Mn2Fe4CdSn (R-3m)

Mn2Fe4CdSn was modelled from Mn2Fe4CdGe (R-3m; itself made from MnFe2Al by substitution) by replacing Ge by Sn.

Method
PBE: plane-wave DFT (VASP), gave the structure
MACE-MPA-0: machine-learned potential, relaxed for itself

Computing times, on virtual CPUs of a shared server
Method | k-points | One run
PBE (VASP) | 10×10×10 | 3.1 min on 12 CPUs
TPSS (VASP) | 10×10×10 | 20 min on 12 CPUs
MACE-MPA-0 | n/a | under 1 s on 1 CPU
One run is the wall time to compute the 8-atom cell from scratch, at fixed geometry with those k-points, plus any analysis of its bands, orbitals and charges, which differs between methods.

The density of states is a broadened average over interpolated bands, and can be 20% or more from the value at the Fermi level itself. The formation energy's elemental references include antiferromagnetic fcc Mn. Bulk Mn2Fe4CdSn was computed with parallel spins. At its relaxed geometry under PBE, one antiparallel start ends about 45 meV per magnetic atom higher, and no other order was tried.

Structure
Trigonal, R-3m (No. 166, hexagonal axes), with a = 4.280 Å, c = 21.104 Å
Mn 6c (0, 0, 0.2520)
Fe 6c (0, 0, 0.3763), 6c (0, 0, 0.1255)
Sn 3a (0, 0, 0)
Cd 3b (0, 0, 1/2)

Properties
Property | PBE | MACE-MPA-0
Formation energy (eV/atom) | 0.293 | 0.260
Spin moment per atom (μB) | 1.78 | n/a
Volume per atom (Å³) | 13.95 | 13.88
Bulk modulus (GPa) | n/a | 118
Density of states at E_F (states/eV per atom) | 1.28 | n/a

It has no band gap in PBE, and the states at the Fermi level are mainly Fe d and Mn d.

Stability
At 0 K, MACE-MPA-0 finds it unstable, with imaginary vibration in a supercell of 32 atoms (down to 34i cm⁻¹). In PBE it is unstable against its elements.